Relaxed structures: TaSe2

The amount of Sb in TaSe2 was varied, by putting it in place of one Se atom in cells of 54, 24 and 6 atoms. In each cell the atoms and the lattice relaxed.

TaSe2 (P63/mmc), relaxed in LDA (Quantum ESPRESSO):
{"group": "P6_3/mmc", "cell": {"a": 3.39, "c": 12.583}, "sites": [["Se", "4f", "1/3", "2/3", 0.6179], ["Ta", "2c", "1/3", "2/3", 0.25]]}

Sb substituting for Se in TaSe2 (P63/mmc), 2.78% Sb, relaxed in r2SCAN+D3(BJ) (our DFT code):
{"group": "P3m1", "cell": {"a": 10.347, "c": 13.061}, "sites": [["Sb", "1a", 0, 0, 0.594], ["Se", "1a", 0, 0, 0.8852], ["Se", "1b", "1/3", "2/3", 0.6234], ["Se", "1b", "1/3", "2/3", 0.8784], ["Se", "1c", "2/3", "1/3", 0.6296], ["Se", "1c", "2/3", "1/3", 0.8715], ["Se", "3d", 0.1125, 0.225, 0.3718], ["Se", "3d", 0.1129, 0.5564, 0.3778], ["Se", "3d", 0.1132, 0.2263, 0.125], ["Se", "3d", 0.1136, 0.5568, 0.1217], ["Se", "3d", 0.4456, 0.2228, 0.3791], ["Se", "3d", 0.446, 0.223, 0.1199], ["Se", "6e", 0.002, 0.3341, 0.6248], ["Se", "6e", 0.0029, 0.3351, 0.8787], ["Ta", "1a", 0, 0, 0.247], ["Ta", "1b", "1/3", "2/3", 0.2502], ["Ta", "1c", "2/3", "1/3", 0.2496], ["Ta", "3d", 0.1056, 0.2112, 0.7535], ["Ta", "3d", 0.1115, 0.5557, 0.7513], ["Ta", "3d", 0.4321, 0.2161, 0.7513], ["Ta", "6e", 0.3443, 0.0078, 0.2494]]}

Sb substituting for Se in TaSe2 (P63/mmc), 2.78% Sb, relaxed in rVV10 (our DFT code):
{"group": "P3m1", "cell": {"a": 10.489, "c": 13.151}, "sites": [["Sb", "1a", 0, 0, 0.5911], ["Se", "1a", 0, 0, 0.8873], ["Se", "1b", "1/3", "2/3", 0.6221], ["Se", "1b", "1/3", "2/3", 0.8799], ["Se", "1c", "2/3", "1/3", 0.6274], ["Se", "1c", "2/3", "1/3", 0.8737], ["Se", "3d", 0.112, 0.2241, 0.3732], ["Se", "3d", 0.1129, 0.2257, 0.1226], ["Se", "3d", 0.1131, 0.5566, 0.3809], ["Se", "3d", 0.114, 0.557, 0.1188], ["Se", "3d", 0.4444, 0.2222, 0.3791], ["Se", "3d", 0.4447, 0.2224, 0.1199], ["Se", "6e", 0.0017, 0.3335, 0.6232], ["Se", "6e", 0.0025, 0.3347, 0.8806], ["Ta", "1a", 0, 0, 0.2458], ["Ta", "1b", "1/3", "2/3", 0.2505], ["Ta", "1c", "2/3", "1/3", 0.2497], ["Ta", "3d", 0.106, 0.212, 0.7541], ["Ta", "3d", 0.1111, 0.5556, 0.7513], ["Ta", "3d", 0.4336, 0.2168, 0.7513], ["Ta", "6e", 0.3432, 0.0036, 0.2494]]}

Sb substituting for Se in TaSe2 (P63/mmc), 2.78% Sb, relaxed in HSE06+D3(BJ) (our DFT code):
{"group": "P3m1", "cell": {"a": 10.176, "c": 12.523}, "sites": [["Sb", "1a", 0, 0, 0.5866], ["Se", "1a", 0, 0, 0.8926], ["Se", "1b", "1/3", "2/3", 0.6158], ["Se", "1b", "1/3", "2/3", 0.8841], ["Se", "1c", "2/3", "1/3", 0.6253], ["Se", "1c", "2/3", "1/3", 0.8764], ["Se", "3d", 0.1123, 0.5562, 0.3835], ["Se", "3d", 0.1129, 0.2258, 0.3763], ["Se", "3d", 0.1135, 0.5568, 0.1166], ["Se", "3d", 0.1141, 0.2281, 0.12], ["Se", "3d", 0.4465, 0.2233, 0.3865], ["Se", "3d", 0.4472, 0.2236, 0.1129], ["Se", "6e", 0.0023, 0.3336, 0.6189], ["Se", "6e", 0.0039, 0.3358, 0.8844], ["Ta", "1a", 0, 0, 0.2457], ["Ta", "1b", "1/3", "2/3", 0.2509], ["Ta", "1c", "2/3", "1/3", 0.2501], ["Ta", "3d", 0.1052, 0.2103, 0.7541], ["Ta", "3d", 0.1126, 0.5563, 0.7504], ["Ta", "3d", 0.4305, 0.2152, 0.7517], ["Ta", "6e", 0.346, 0.0107, 0.2495]]}

Sb substituting for Se in TaSe2 (P63/mmc), 6.25% Sb, relaxed in r2SCAN+D3(BJ) (our DFT code):
{"group": "P3m1", "cell": {"a": 6.878, "c": 13.151}, "sites": [["Sb", "1a", 0, 0, 0.5938], ["Se", "1a", 0, 0, 0.8851], ["Se", "1c", "2/3", "1/3", 0.1174], ["Se", "1c", "2/3", "1/3", 0.3797], ["Se", "3d", 0.0003, 0.5002, 0.6281], ["Se", "3d", 0.0039, 0.5019, 0.8793], ["Se", "3d", 0.1676, 0.3352, 0.3726], ["Se", "3d", 0.1679, 0.3358, 0.1234], ["Ta", "1a", 0, 0, 0.2475], ["Ta", "1c", "2/3", "1/3", 0.753], ["Ta", "3d", 0.1604, 0.3208, 0.7561], ["Ta", "3d", 0.5066, 0.0132, 0.2484]]}

Sb substituting for Se in TaSe2 (P63/mmc), 6.25% Sb, relaxed in rVV10 (our DFT code):
{"group": "P3m1", "cell": {"a": 6.969, "c": 13.286}, "sites": [["Sb", "1a", 0, 0, 0.592], ["Se", "1a", 0, 0, 0.8875], ["Se", "1c", "2/3", "1/3", 0.1168], ["Se", "1c", "2/3", "1/3", 0.3791], ["Se", "3d", 0.0002, 0.5001, 0.6273], ["Se", "3d", 0.0037, 0.5019, 0.8812], ["Se", "3d", 0.1673, 0.3347, 0.3737], ["Se", "3d", 0.1676, 0.3352, 0.1209], ["Ta", "1a", 0, 0, 0.2469], ["Ta", "1c", "2/3", "1/3", 0.7534], ["Ta", "3d", 0.1605, 0.3209, 0.7571], ["Ta", "3d", 0.5046, 0.0093, 0.2478]]}

Sb substituting for Se in TaSe2 (P63/mmc), 25% Sb, relaxed in r2SCAN+D3(BJ) (our DFT code):
6
Lattice="3.3695 0 0 -1.6847 2.918 0 0 0 13.7214" pbc="T T T"
Se 1.685 0.973 1.659
Ta 0 1.945 3.341
Se 1.685 0.973 5.027
Sb 0 1.945 8.32
Ta 1.685 0.973 10.574
Se 0 1.945 12.243

Sb substituting for Se in TaSe2 (P63/mmc), 25% Sb, relaxed in rVV10 (our DFT code):
6
Lattice="3.4195 0 0 -1.7098 2.9614 0 0 0 13.8716" pbc="T T T"
Se 1.71 0.987 1.66
Ta 0 1.974 3.376
Se 1.71 0.987 5.095
Sb 0 1.974 8.397
Ta 1.71 0.987 10.691
Se 0 1.974 12.397

Sb substituting for Se in TaSe2 (P63/mmc), 25% Sb, relaxed in LDA (Quantum ESPRESSO):
6
Lattice="3.3118 0 0 -1.6559 2.8681 0 0 0 13.3146" pbc="T T T"
Se 1.656 0.956 1.569
Ta 0 1.912 3.258
Se 1.656 0.956 4.95
Sb 0 1.912 7.995
Ta 1.656 0.956 10.248
Se 0 1.912 11.924

Sb substituting for Se in TaSe2 (P63/mmc), 25% Sb, relaxed in HSE06+D3(BJ) (our DFT code):
6
Lattice="3.303 0 0 -1.6515 2.8605 0 0 0 13.1283" pbc="T T T"
Se 1.652 0.953 1.525
Ta 0 1.907 3.214
Se 1.652 0.953 4.909
Sb 0 1.907 7.845
Ta 1.652 0.953 10.104
Se 0 1.907 11.787
